InTaSn2 (R3m)

InTaSn2 was modelled from InVGe2 (R3m; itself made from SiC by substitution) by replacing V by Ta, then replacing Ge by Sn.

We optimised the atoms and lattice with plane-wave PBEsol in VASP, keeping the symmetry. For comparison we relaxed it with the machine-learned potential PET-OMat-S and PBE (Quantum ESPRESSO).

Computing times, on virtual CPUs of a shared server
Method | k-points | One run
PBEsol (VASP) | 12×12×12 | not given
PBE (Quantum ESPRESSO) | 12×12×12 | 2 min on 6 CPUs
PET-OMat-S | n/a | under 1 s on 1 CPU
One run is the wall time to compute the 4-atom cell from scratch, at fixed geometry with those k-points, plus any analysis of its bands, orbitals and charges, which differs between methods.

The cell's proportions changed by 52% as it relaxed. A machine-learned potential finds that this structure, once disturbed, distorts and gains at least 49 meV per atom. The density of states is a broadened average over interpolated bands, and can be 20% or more from the value at the Fermi level itself. The Fermi velocity is from interpolated bands, which at times puts it 10 to 20% too low.

Property | PBEsol | PET-OMat-S | PBE
Formation energy (eV/atom) | 0.191 | 0.208 | 0.246
Volume per atom (Å³) | 22.80 | 23.64 | 24.09
Density of states at E_F (states/eV per atom) | 0.67 | n/a | 0.68
Mean Fermi velocity (10⁵ m/s) | 5.3 | n/a | 5.2

It has no band gap in PBEsol, and the states at the Fermi level are mainly Ta d and Sn p.

At 0 K, PET-OMat-S finds a vibration that is very soft or unstable. In PBEsol it is unstable against its elements.

data_InTaSn2
_symmetry_space_group_name_H-M 'R3m'
_symmetry_Int_Tables_number 160
_cell_length_a 3.124
_cell_length_b 3.124
_cell_length_c 32.37
_cell_angle_alpha 90
_cell_angle_beta 90
_cell_angle_gamma 120
loop_
_atom_site_label
_atom_site_fract_x
_atom_site_fract_y
_atom_site_fract_z
Ta1 0 0 0.6892
Sn1 0 0 0.9481
Sn2 0 0 0.5162
In1 0 0 0.0965